Relaxed structures: GeSb2Se4

One point defect at a time was put into a sheet of GeSb2Se4: Se vacancy (site 3 of 4); Se vacancy (site 4 of 4); Sb vacancy (site 1 of 2). The perfect cell has 28 atoms. Its lattice was held, and the atoms relaxed.

A neutral Se vacancy (site 3 of 4) in a sheet of GeSb2Se4, 28-atom cell, relaxed in rev-vdW-DF2 (VASP):
27
Lattice="7.9756 0 0 -3.9878 6.907 0 0 0 23.4133" pbc="T T F"
Se 2.005 3.46 6.51
Se 5.961 3.46 6.51
Se -0.004 6.905 6.481
Se 3.984 6.886 6.511
Ge -0.004 2.3 7.773
Ge 3.983 2.284 7.786
Ge -1.986 5.76 7.79
Ge 1.977 5.76 7.789
Se 2.001 1.146 9.922
Se 5.97 1.147 9.925
Se -0.002 4.615 9.925
Se 3.985 4.604 10.086
Sb 3.986 0.002 11.612
Sb -0.001 0.118 11.556
Sb -1.881 3.392 11.571
Sb 1.879 3.391 11.569
Se 3.986 2.314 13.425
Se -2.005 5.748 13.423
Se 2.001 5.747 13.423
Sb 1.856 1.232 15.264
Sb 6.114 1.229 15.267
Sb -0.001 4.439 15.254
Sb 3.987 4.605 15.354
Se 3.988 0 16.622
Se -0.001 0.003 16.934
Se -1.992 3.451 16.932
Se 1.989 3.45 16.932

A neutral Se vacancy (site 4 of 4) in a sheet of GeSb2Se4, 28-atom cell, relaxed in rev-vdW-DF2 (VASP):
27
Lattice="7.9756 0 0 -3.9878 6.907 0 0 0 23.4133" pbc="T T F"
Se 0 0 6.456
Se 3.988 0.012 6.46
Se 2.004 3.448 6.46
Se 5.971 3.448 6.46
Ge 0 2.297 7.736
Ge 3.988 2.302 7.74
Ge -1.999 5.759 7.736
Ge 1.999 5.759 7.736
Se 1.987 1.147 9.927
Se 5.988 1.147 9.927
Se 3.988 4.612 9.927
Se 0 4.605 9.985
Sb 3.988 0.022 11.545
Sb 2.013 3.442 11.545
Sb 5.962 3.442 11.545
Sb 0 0 11.551
Se 0 2.309 13.424
Se -1.989 5.753 13.424
Se 1.989 5.753 13.424
Se 3.988 2.302 13.565
Sb 1.901 1.098 15.352
Sb 6.074 1.098 15.352
Sb 0 4.605 15.416
Sb 3.988 4.712 15.352
Se 3.988 0.027 16.896
Se 2.017 3.44 16.896
Se 5.958 3.44 16.896

A neutral Sb vacancy (site 1 of 2) in a sheet of GeSb2Se4, 28-atom cell, relaxed in rev-vdW-DF2 (VASP):
27
Lattice="7.9756 0 0 -3.9878 6.907 0 0 0 23.4133" pbc="T T F"
Se 0 0 6.603
Se 3.988 0.041 6.711
Se 2.03 3.433 6.711
Se 5.946 3.433 6.711
Ge 0 2.288 7.908
Ge -2.006 5.763 7.908
Ge 2.006 5.763 7.908
Ge 3.988 2.302 8.256
Se 1.995 1.152 9.907
Se 5.981 1.152 9.907
Se 0 4.605 9.87
Se 3.988 4.604 9.907
Sb 3.988 0.014 11.517
Sb 2.006 3.447 11.517
Sb 5.97 3.447 11.517
Se 0 2.228 13.303
Se -2.059 5.793 13.303
Se 2.059 5.793 13.303
Se 3.988 2.302 13.382
Sb 0 4.605 14.961
Sb 1.984 1.146 15.283
Sb 5.991 1.146 15.283
Sb 3.988 4.616 15.283
Se -1.968 3.469 16.768
Se 1.968 3.469 16.768
Se 0 6.877 16.768
Se 0 0 16.883
